Relaxed structures: YIrInGa4

In YIrInGa4, every Ir atom was replaced by Cu, Rh or Au. Each began in the structure of YIrInGa4, and the atoms and the lattice relaxed within its symmetry.

YCuInGa4 (P4/mmm), relaxed in PBEsol:
{"group": "P4/mmm", "cell": {"a": 4.406, "c": 6.668}, "sites": [["Cu", "1b", 0, 0, 0.5], ["Ga", "4i", 0, 0.5, 0.3064], ["In", "1c", 0.5, 0.5, 0], ["Y", "1a", 0, 0, 0]]}

YAuInGa4 (P4/mmm), relaxed in PBEsol:
{"group": "P4/mmm", "cell": {"a": 4.518, "c": 6.775}, "sites": [["Au", "1b", 0, 0, 0.5], ["Ga", "4i", 0, 0.5, 0.2943], ["In", "1c", 0.5, 0.5, 0], ["Y", "1a", 0, 0, 0]]}
